Relaxed structures: Ti3Ir

In Ti3Ir, every Ir atom was replaced by Cu, Ru or Rh. Each began in the structure of Ti3Ir, and the atoms and the lattice relaxed within its symmetry.

Ti3Ir (Fm-3m), relaxed in LDA (Quantum ESPRESSO):
{"group": "Fm-3m", "cell": {"a": 6.154}, "sites": [["Ir", "4b", 0, 0, 0.5], ["Ti", "4a", 0, 0, 0], ["Ti", "8c", 0.25, 0.25, 0.25]]}

Ti3Ir (Fm-3m), relaxed in LAK (VASP) (doubtful: the cells may be in different spin or electronic states, so their differences needn't come from the stated change):
{"group": "Fm-3m", "cell": {"a": 6.34}, "sites": [["Ir", "4b", 0, 0, 0.5], ["Ti", "4a", 0, 0, 0], ["Ti", "8c", 0.25, 0.25, 0.25]]}

Ti3Ir (Fm-3m), relaxed in r2SCAN-L (VASP) (doubtful: the cells may be in different spin or electronic states, so their differences needn't come from the stated change):
{"group": "Fm-3m", "cell": {"a": 6.281}, "sites": [["Ir", "4b", 0, 0, 0.5], ["Ti", "4a", 0, 0, 0], ["Ti", "8c", 0.25, 0.25, 0.25]]}

Ti3Ir (Fm-3m), relaxed in HSE06 (our DFT code) (doubtful: the cells may be in different spin or electronic states, so their differences needn't come from the stated change):
{"group": "Fm-3m", "cell": {"a": 6.247}, "sites": [["Ir", "4b", 0, 0, 0.5], ["Ti", "4a", 0, 0, 0], ["Ti", "8c", 0.25, 0.25, 0.25]]}

Ti3Ir (Fm-3m), relaxed in HSE12s (our DFT code) (doubtful: the cells may be in different spin or electronic states, so their differences needn't come from the stated change):
{"group": "Fm-3m", "cell": {"a": 6.242}, "sites": [["Ir", "4b", 0, 0, 0.5], ["Ti", "4a", 0, 0, 0], ["Ti", "8c", 0.25, 0.25, 0.25]]}

Ti3Cu (Fm-3m), spin-polarized, relaxed in PBEsol (our DFT code):
{"group": "Fm-3m", "cell": {"a": 6.205}, "sites": [["Cu", "4b", 0, 0, 0.5], ["Ti", "4a", 0, 0, 0], ["Ti", "8c", 0.25, 0.25, 0.25]]}

Ti3Cu (Fm-3m), spin-polarized, relaxed in LDA (Quantum ESPRESSO) (doubtful):
{"group": "Fm-3m", "cell": {"a": 6.117}, "sites": [["Cu", "4b", 0, 0, 0.5], ["Ti", "4a", 0, 0, 0], ["Ti", "8c", 0.25, 0.25, 0.25]]}

Ti3Cu (Fm-3m), spin-polarized, relaxed in LAK (VASP) (doubtful: the cells may be in different spin or electronic states, so their differences needn't come from the stated change):
{"group": "Fm-3m", "cell": {"a": 6.474}, "sites": [["Cu", "4b", 0, 0, 0.5], ["Ti", "4a", 0, 0, 0], ["Ti", "8c", 0.25, 0.25, 0.25]]}

Ti3Cu (Fm-3m), spin-polarized, relaxed in r2SCAN-L (VASP) (doubtful):
{"group": "Fm-3m", "cell": {"a": 6.344}, "sites": [["Cu", "4b", 0, 0, 0.5], ["Ti", "4a", 0, 0, 0], ["Ti", "8c", 0.25, 0.25, 0.25]]}

Ti3Cu (Fm-3m), spin-polarized, relaxed in HSE06 (our DFT code) (doubtful: the cells may be in different spin or electronic states, so their differences needn't come from the stated change):
{"group": "Fm-3m", "cell": {"a": 6.383}, "sites": [["Cu", "4b", 0, 0, 0.5], ["Ti", "4a", 0, 0, 0], ["Ti", "8c", 0.25, 0.25, 0.25]]}

Ti3Cu (Fm-3m), spin-polarized, relaxed in HSE12s (our DFT code) (doubtful: the cells may be in different spin or electronic states, so their differences needn't come from the stated change):
{"group": "Fm-3m", "cell": {"a": 6.392}, "sites": [["Cu", "4b", 0, 0, 0.5], ["Ti", "4a", 0, 0, 0], ["Ti", "8c", 0.25, 0.25, 0.25]]}

Ti3Ru (Fm-3m), relaxed in r2SCAN (our DFT code) (doubtful: the cells may be in different spin or electronic states, so their differences needn't come from the stated change):
{"group": "Fm-3m", "cell": {"a": 6.27}, "sites": [["Ru", "4b", 0, 0, 0.5], ["Ti", "4a", 0, 0, 0], ["Ti", "8c", 0.25, 0.25, 0.25]]}

Ti3Ru (Fm-3m), relaxed in PBEsol (our DFT code):
{"group": "Fm-3m", "cell": {"a": 6.212}, "sites": [["Ru", "4b", 0, 0, 0.5], ["Ti", "4a", 0, 0, 0], ["Ti", "8c", 0.25, 0.25, 0.25]]}

Ti3Ru (Fm-3m), relaxed in LDA (Quantum ESPRESSO):
{"group": "Fm-3m", "cell": {"a": 6.148}, "sites": [["Ru", "4b", 0, 0, 0.5], ["Ti", "4a", 0, 0, 0], ["Ti", "8c", 0.25, 0.25, 0.25]]}

Ti3Ru (Fm-3m), relaxed in LAK (VASP) (doubtful: the cells may be in different spin or electronic states, so their differences needn't come from the stated change):
{"group": "Fm-3m", "cell": {"a": 6.369}, "sites": [["Ru", "4b", 0, 0, 0.5], ["Ti", "4a", 0, 0, 0], ["Ti", "8c", 0.25, 0.25, 0.25]]}

Ti3Ru (Fm-3m), relaxed in r2SCAN-L (VASP) (doubtful: the cells may be in different spin or electronic states, so their differences needn't come from the stated change):
{"group": "Fm-3m", "cell": {"a": 6.288}, "sites": [["Ru", "4b", 0, 0, 0.5], ["Ti", "4a", 0, 0, 0], ["Ti", "8c", 0.25, 0.25, 0.25]]}

Ti3Ru (Fm-3m), relaxed in HSE06 (our DFT code) (doubtful: the cells may be in different spin or electronic states, so their differences needn't come from the stated change):
{"group": "Fm-3m", "cell": {"a": 6.256}, "sites": [["Ru", "4b", 0, 0, 0.5], ["Ti", "4a", 0, 0, 0], ["Ti", "8c", 0.25, 0.25, 0.25]]}

Ti3Ru (Fm-3m), relaxed in HSE12s (our DFT code) (doubtful: the cells may be in different spin or electronic states, so their differences needn't come from the stated change):
{"group": "Fm-3m", "cell": {"a": 6.25}, "sites": [["Ru", "4b", 0, 0, 0.5], ["Ti", "4a", 0, 0, 0], ["Ti", "8c", 0.25, 0.25, 0.25]]}

Ti3Rh (Fm-3m), spin-polarized, not the ground state, relaxed in PBEsol (our DFT code):
{"group": "Fm-3m", "cell": {"a": 6.215}, "sites": [["Rh", "4b", 0, 0, 0.5], ["Ti", "4a", 0, 0, 0], ["Ti", "8c", 0.25, 0.25, 0.25]]}

Ti3Rh (Fm-3m), spin-polarized, not the ground state, relaxed in LDA (Quantum ESPRESSO):
{"group": "Fm-3m", "cell": {"a": 6.149}, "sites": [["Rh", "4b", 0, 0, 0.5], ["Ti", "4a", 0, 0, 0], ["Ti", "8c", 0.25, 0.25, 0.25]]}

Ti3Rh (Fm-3m), spin-polarized, not the ground state, relaxed in LAK (VASP) (doubtful: the cells may be in different spin or electronic states, so their differences needn't come from the stated change):
{"group": "Fm-3m", "cell": {"a": 6.421}, "sites": [["Rh", "4b", 0, 0, 0.5], ["Ti", "4a", 0, 0, 0], ["Ti", "8c", 0.25, 0.25, 0.25]]}

Ti3Rh (Fm-3m), spin-polarized, not the ground state, relaxed in r2SCAN-L (VASP) (doubtful: the cells may be in different spin or electronic states, so their differences needn't come from the stated change):
{"group": "Fm-3m", "cell": {"a": 6.348}, "sites": [["Rh", "4b", 0, 0, 0.5], ["Ti", "4a", 0, 0, 0], ["Ti", "8c", 0.25, 0.25, 0.25]]}

Ti3Rh (Fm-3m), spin-polarized, not the ground state, relaxed in HSE12s (our DFT code) (doubtful: the cells may be in different spin or electronic states, so their differences needn't come from the stated change):
{"group": "Fm-3m", "cell": {"a": 6.306}, "sites": [["Rh", "4b", 0, 0, 0.5], ["Ti", "4a", 0, 0, 0], ["Ti", "8c", 0.25, 0.25, 0.25]]}

Ti3Cu (Fm-3m), held on the lattice of Ti3Ir, spin-polarized, relaxed in r2SCAN (our DFT code) (doubtful: the cells may be in different spin or electronic states, so their differences needn't come from the stated change):
{"group": "Fm-3m", "cell": {"a": 6.263}, "sites": [["Cu", "4b", 0, 0, 0.5], ["Ti", "4a", 0, 0, 0], ["Ti", "8c", 0.25, 0.25, 0.25]]}

Ti3Cu (Fm-3m), held on the lattice of Ti3Ir, spin-polarized, relaxed in PBEsol (our DFT code):
{"group": "Fm-3m", "cell": {"a": 6.213}, "sites": [["Cu", "4b", 0, 0, 0.5], ["Ti", "4a", 0, 0, 0], ["Ti", "8c", 0.25, 0.25, 0.25]]}

Ti3Cu (Fm-3m), held on the lattice of Ti3Ir, spin-polarized, relaxed in LDA (Quantum ESPRESSO) (doubtful):
{"group": "Fm-3m", "cell": {"a": 6.154}, "sites": [["Cu", "4b", 0, 0, 0.5], ["Ti", "4a", 0, 0, 0], ["Ti", "8c", 0.25, 0.25, 0.25]]}

Ti3Cu (Fm-3m), held on the lattice of Ti3Ir, spin-polarized, relaxed in LAK (VASP) (doubtful: the cells may be in different spin or electronic states, so their differences needn't come from the stated change):
{"group": "Fm-3m", "cell": {"a": 6.34}, "sites": [["Cu", "4b", 0, 0, 0.5], ["Ti", "4a", 0, 0, 0], ["Ti", "8c", 0.25, 0.25, 0.25]]}

Ti3Cu (Fm-3m), held on the lattice of Ti3Ir, spin-polarized, relaxed in r2SCAN-L (VASP) (doubtful):
{"group": "Fm-3m", "cell": {"a": 6.281}, "sites": [["Cu", "4b", 0, 0, 0.5], ["Ti", "4a", 0, 0, 0], ["Ti", "8c", 0.25, 0.25, 0.25]]}

Ti3Cu (Fm-3m), held on the lattice of Ti3Ir, spin-polarized, relaxed in HSE06 (our DFT code) (doubtful: the cells may be in different spin or electronic states, so their differences needn't come from the stated change):
{"group": "Fm-3m", "cell": {"a": 6.248}, "sites": [["Cu", "4b", 0, 0, 0.5], ["Ti", "4a", 0, 0, 0], ["Ti", "8c", 0.25, 0.25, 0.25]]}

Ti3Cu (Fm-3m), held on the lattice of Ti3Ir, spin-polarized, relaxed in HSE12s (our DFT code) (doubtful: the cells may be in different spin or electronic states, so their differences needn't come from the stated change):
{"group": "Fm-3m", "cell": {"a": 6.242}, "sites": [["Cu", "4b", 0, 0, 0.5], ["Ti", "4a", 0, 0, 0], ["Ti", "8c", 0.25, 0.25, 0.25]]}
